In5GaAs4N2 (P1)

This crystal was built from GaAs (F-43m) by replacing 83.3% of the Ga by In in an ordered pattern, then replacing 33.3% of the As by N in an ordered pattern.

How was it computed?
The geometry is from PBE (VASP, 520 eV cutoff). Values from the machine-learned potential MACE-MPA-0 follow a separate relaxation.

Computing times, on virtual CPUs of a shared server
Method | k-points | One run
PBE (VASP) | 5×5×5 | not given
r2SCAN (GPAW) | 5×5×5 | 31 min on 8 CPUs
MACE-MPA-0 | n/a | under 1 s on 1 CPU
One run is the wall time to compute the 12-atom cell from scratch, at fixed geometry with those k-points, plus any analysis of its bands, orbitals and charges, which differs between methods.

What does the calculation predict?
Formation energy (eV/atom): PBE gives −0.075, MACE-MPA-0 gives −0.103
Volume per atom (Å³): PBE gives 23.25, MACE-MPA-0 gives 23.11
Bulk modulus (GPa): MACE-MPA-0 gives 68

What is known of its stability?
At 0 K, MACE-MPA-0 finds no imaginary vibration at the zone centre. Its PBE energy of mixing from In5GaAs6 and In5GaN6 in the Cm structure is +85 meV/atom.

Where are the atoms?
Triclinic, P1 (No. 1), with a = 6.934 Å, b = 6.966 Å, c = 6.995 Å, α = 60.5°, β = 71.5°, γ = 81.2°
In (0.963, 0.956, 0.047), (0.521, 0.003, 0.454), (0.019, 0.667, 0.624), (0.463, 0.697, 0.179), (0.518, 0.275, 0.873)
Ga (0.022, 0.396, 0.318)
N (0.621, 0.977, 0.137), (0.117, 0.668, 0.286)
As (0.121, 0.031, 0.606), (0.621, 0.659, 0.798), (0.119, 0.321, 0.983), (0.646, 0.349, 0.445)

Ga has 3 As at 2.49 to 2.51 and 1 N at 1.99 Å.